Sb2CoAlO6 (Pmm2)

Sb2CoAlO6 was built from Bi2CoAlO6 (Pmm2; itself made from BiCoO3 by substitution) by replacing Bi by Sb.

VASP relaxed the cell in rev-vdW-DF2, with PBE PAW potentials (O, Al, Co, Sb), a 520 eV cutoff, Gaussian smearing of 0.1 eV. That geometry also served for r2SCAN+rVV10 (VASP).

Computing times, on virtual CPUs of a shared server
Method | k-points | One run
rev-vdW-DF2 (VASP) | 8×4×7 | 1.8 min on 8 CPUs
r2SCAN+rVV10 (VASP) | 8×4×7 | 9.3 min on 6 CPUs
One run is the wall time to compute the 10-atom cell from scratch, at fixed geometry with those k-points, plus any analysis of its bands, orbitals and charges, which differs between methods.

A machine-learned potential finds that this structure, once disturbed, distorts and gains at least 33 meV per atom. The spins were started parallel, and another order may lie lower.

Property | Method and value
Band gap (eV) | rev-vdW-DF2 gives 0.24, r2SCAN+rVV10 gives 0.63
Formation energy (eV/atom) | rev-vdW-DF2 gives −1.689
Spin moment per atom (μB) | rev-vdW-DF2 gives 0.40, r2SCAN+rVV10 gives 0.40
Volume per atom (Å³) | rev-vdW-DF2 gives 12.28

The rev-vdW-DF2 gap is so narrow that the bands may be crossed or inverted. Local-orbital vdW-DF-cx in the program SIESTA has no result, as its relaxation didn't settle in 14 steps.

data_Sb2CoAlO6
_symmetry_space_group_name_H-M 'Pmm2'
_symmetry_Int_Tables_number 25
_cell_length_a 3.622
_cell_length_b 7.241
_cell_length_c 4.681
_cell_angle_alpha 90
_cell_angle_beta 90
_cell_angle_gamma 90
loop_
_atom_site_label
_atom_site_fract_x
_atom_site_fract_y
_atom_site_fract_z
O1 0 0 0.2865
O2 0.5 0 0.7977
O3 0.5 0.241 0.2703
O4 0 0.5 0.255
O5 0.5 0.5 0.8054
Al1 0.5 0 0.4218
Co1 0.5 0.5 0.4358
Sb1 0 0.2456 0.0001